Au4Cu5Sn3 (P3m1)

Au4Cu5Sn3 was modelled from Ni4Cu5Sn3 (P3m1; itself made from Cu3Sn by substitution) by replacing Ni by Au.

Structure relaxed by PBEsol in the program GPAW. Relaxed separately: the machine-learned potential PET-OMat-S and LDA (VASP).

Computing times, on virtual CPUs of a shared server
Method | k-points | One run
PBEsol (GPAW) | 9×9×3 | 2 min on 8 CPUs
LDA (VASP) | 9×9×3 | not given
r2SCAN (VASP) | 9×9×3 | not given
PET-OMat-S | n/a | under 1 s on 1 CPU
One run is the wall time to compute the 12-atom cell from scratch, at fixed geometry with those k-points, plus any analysis of its bands, orbitals and charges, which differs between methods.

A machine-learned potential finds that this structure, once disturbed, distorts and gains at least 59 meV per atom. The density of states is a broadened average over interpolated bands, and can be 20% or more from the value at the Fermi level itself.

Property | Method and value
Formation energy (eV/atom) | PBEsol gives 0.014, PET-OMat-S gives 0.036, LDA gives 0.048
Volume per atom (Å³) | PBEsol gives 16.30, PET-OMat-S gives 17.15, LDA gives 15.85
Density of states within 0.4 eV of E_F (states/eV per atom) | PBEsol gives 0.26, LDA gives 0.25

It has no band gap in PBEsol.

At 0 K, PET-OMat-S finds it unstable, with imaginary vibration at the zone centre (down to 31i cm⁻¹).

The crystal is trigonal (P3m1). Its primitive cell in POSCAR format:
Au4Cu5Sn3
1.0
4.5225 0 0
-2.2612 3.9166 0
0 0 11.0431
Au Cu Sn
4 5 3
Direct
0.6667 0.3333 0.9263
0.6667 0.3333 0.4224
0.3333 0.6667 0.5908
0 0 0.2337
0.3333 0.6667 0.8377
0 0 0.7411
0 0 0.4998
0.6667 0.3333 0.1688
0.3333 0.6667 0.0831
0 0 0.9896
0.6667 0.3333 0.6773
0.3333 0.6667 0.3292